Relaxed structures: WSe2

Shear strain was applied to WSe2 between [11-20] and [0001]. The strain is the decrease of the right angle between them, in hundredths of a radian. Only the atoms relaxed in the strained cells.

WSe2 (P63/mmc), relaxed in HSE06+D3 (VASP):
{"group": "P6_3/mmc", "cell": {"a": 3.266, "c": 13.128}, "sites": [["Se", "4f", "1/3", "2/3", 0.6234], ["W", "2c", "1/3", "2/3", 0.25]]}

WSe2 (P63/mmc), +1.5% shear strain between [11-20] and [0001], relaxed in HSE06+D3 (VASP):
{"group": "C2/c", "cell": {"a": 3.267, "b": 5.658, "c": 13.128, "beta": 90.86}, "sites": [["Se", "8f", 0.0073, 0.3338, 0.3766], ["W", "4e", 0, 0.3328, 0.75]]}

WSe2 (P63/mmc), +1.5% shear strain between [11-20] and [0001], relaxed in LDA (SIESTA):
{"group": "C2/c", "cell": {"a": 3.269, "b": 5.663, "c": 12.666, "beta": 90.86}, "sites": [["Se", "8f", 0.0072, 0.3342, 0.3833], ["W", "4e", 0, 0.3325, 0.75]]}

WSe2 (P63/mmc), +3% shear strain between [11-20] and [0001], relaxed in HSE06+D3 (VASP):
{"group": "C2/c", "cell": {"a": 3.267, "b": 5.658, "c": 13.129, "beta": 91.72}, "sites": [["Se", "8f", 0.0147, 0.3357, 0.3767], ["W", "4e", 0, 0.331, 0.75]]}

WSe2 (P63/mmc), +3% shear strain between [11-20] and [0001], relaxed in LDA (SIESTA):
{"group": "C2/c", "cell": {"a": 3.27, "b": 5.663, "c": 12.667, "beta": 91.72}, "sites": [["Se", "8f", 0.0143, 0.3359, 0.3833], ["W", "4e", 0, 0.3308, 0.75]]}

WSe2 (P63/mmc), +4.5% shear strain between [11-20] and [0001], relaxed in HSE06+D3 (VASP):
{"group": "C2/c", "cell": {"a": 3.267, "b": 5.658, "c": 13.131, "beta": 92.58}, "sites": [["Se", "8f", 0.0221, 0.3385, 0.3767], ["W", "4e", 0, 0.3282, 0.75]]}

WSe2 (P63/mmc), +4.5% shear strain between [11-20] and [0001], relaxed in LDA (GPAW):
{"group": "C2/c", "cell": {"a": 3.249, "b": 5.626, "c": 12.817, "beta": 92.58}, "sites": [["Se", "8f", 0.0219, 0.3383, 0.38], ["W", "4e", 0, 0.3284, 0.75]]}
